Computed properties of Sr2PdPtO6 (P312)

Sr2PdPtO6 was derived from CaPdO3 (P6322) by replacing Ca by Sr, then replacing 50% of the Pd by Pt in an ordered pattern.

Our DFT code relaxed the cell in r2SCAN, with our DFT code's soft PAW datasets, plane waves to 500 eV, Gaussian smearing of 0.02 eV. That geometry also served for the hybrid HSE06 (Quantum ESPRESSO). A copy was also relaxed with PBEsol (our DFT code).

Computing times, on virtual CPUs of a shared AMD EPYC server
Method | k-points | One run
r2SCAN (our DFT code) | 5×5×5 | 37 s on 1 CPU
PBEsol (our DFT code) | 5×5×5 | 23 s on 1 CPU
r2SCAN+D3(BJ) (our DFT code) | 5×5×5 | 20 s on 1 CPU
rMS-RPBEl (VASP) | 5×5×5 | not given
HSE06 (Quantum ESPRESSO) | 3×3×3 | not given
DD-RSH-CAM (our DFT code) | 3×3×3 | 56 s on 1 CPU
HSE06+BSE (VASP) | 5×5×5 | not given
PBEsol+DMFT (w2dynamics) | 6×8×8 | not given
One run is the wall time to compute the 10-atom cell from scratch, at fixed geometry with those k-points, plus any analysis of its bands, orbitals and charges, which differs between methods. One run of DD-RSH-CAM (our DFT code) leaves out the run for its permittivity. The time of a method with +BSE in its name includes its semilocal bands and screening, but not the run whose gap it borrows. DMFT's k-points and times are for primitive cells, which can have fewer atoms, and one run covers its bands and all the iterations of its loop.

The HSE06 k-mesh misses a band edge, which was reached by a step of 0.16 eV along the r2SCAN bands. Spin-orbit coupling is left out of the properties listed below, though the crystal holds Pt.

Band gap (eV): r2SCAN gives 1.63, HSE06 gives 2.88, PBEsol gives 1.30
Formation energy (eV/atom): r2SCAN gives −1.672, PBEsol gives −1.580
Volume per atom (Å³): r2SCAN gives 15.32, PBEsol gives 15.06
Mean static permittivity: r2SCAN gives 10.0, PBEsol gives 10.3
Bulk modulus (GPa): PBEsol gives 98

In r2SCAN the gap is indirect; the valence edge is mainly O p and Pt d; the conduction edge is mainly O p and Pd d. The hybrid DD-RSH-CAM in our DFT code disagrees on the band gap, giving 4.51 eV. Dynamical mean-field theory (PBEsol+DMFT in w2dynamics; U = 5.2 eV and J = 0.7 eV on Pd d; a static U of 8 eV on O p) describes the paramagnet at 600 K. Such results depend on U and J, and a gap is typically 0.6 eV off. The paramagnet is an insulator, whose states are 6% Pd d just below the gap and 47% just above. It has a gap of about 1.7 eV and no large unscreened d moment. Excitons were added by the Bethe-Salpeter equation (HSE06+BSE, in VASP), on r2SCAN bands moved rigidly to the gap of HSE06. In tests, such excitons' binding energies lay 10 to 90% above those of published calculations. The ions are held still. In a polar crystal their screening weakens the real binding, at times severalfold if it is well under 1 eV. HSE06's gap is often 1 to 3 eV too narrow in a wide-gap crystal, and about 1 eV in a thin film, which puts the excitons too low by as much, and an index up to 15% too high. In HSE06+BSE, the lowest direct exciton's binding energy is 1.63 eV and the lowest bright exciton's energy is 2.30 eV. The binding energy counts from the smallest direct gap, and that exciton is dark or weak.

At 0 K, r2SCAN finds no imaginary vibration at the zone centre.

The crystal is trigonal (P312). Its primitive cell in POSCAR format:
Sr2PdPtO6
1.0
5.6845 0 0
-2.8423 4.923 0
0 0 5.4754
O Sr Pt Pd
6 2 1 1
Direct
0.7376 0.0005 0.4992
0.7376 0.7371 0.0008
0.9995 0.7371 0.4992
0.2629 0.0005 0.0008
0.2629 0.2624 0.4992
0.9995 0.2624 0.0008
0.3333 0.6667 0.75
0.6667 0.3333 0.25
0 0 0.75
0 0 0.25